Relaxed structures: AgInSe2

One point defect at a time was put into AgInSe2: In-on-Ag antisite; In vacancy. The perfect cell has 32 atoms. Its lattice was held, and the atoms relaxed.

A neutral In-on-Ag antisite in AgInSe2 (I-42d), 32-atom cell, relaxed in PBEsol (VASP):
{"group": "I-4", "cell": {"a": 8.577, "c": 23.767}, "sites": [["Ag", "2b", 0, 0, 0.5], ["Ag", "2c", 0, 0.5, 0.25], ["Ag", "2d", 0, 0.5, 0.75], ["Ag", "8g", 0.247, 0.7491, 0.8765], ["In", "2a", 0, 0, 0], ["In", "4e", 0, 0, 0.2512], ["In", "4f", 0, 0.5, 0.5048], ["In", "8g", 0.2434, 0.7491, 0.6296], ["Se", "8g", 0.0018, 0.7562, 0.5636], ["Se", "8g", 0.0043, 0.7438, 0.0643], ["Se", "8g", 0.0049, 0.7497, 0.8113], ["Se", "8g", 0.0054, 0.7477, 0.3125]]}

A neutral In vacancy in AgInSe2 (I-42d), 32-atom cell, relaxed in PBEsol (VASP):
{"group": "I-4", "cell": {"a": 8.577, "c": 23.767}, "sites": [["Ag", "4e", 0, 0, 0.2501], ["Ag", "4f", 0, 0.5, 0.5094], ["Ag", "8g", 0.2385, 0.2521, 0.6219], ["In", "2a", 0, 0, 0], ["In", "2c", 0, 0.5, 0.25], ["In", "2d", 0, 0.5, 0.75], ["In", "8g", 0.2371, 0.75, 0.6201], ["Se", "8g", 0.0002, 0.2545, 0.0617], ["Se", "8g", 0.0003, 0.2492, 0.814], ["Se", "8g", 0.0005, 0.751, 0.314], ["Se", "8g", 0.0037, 0.2312, 0.556]]}
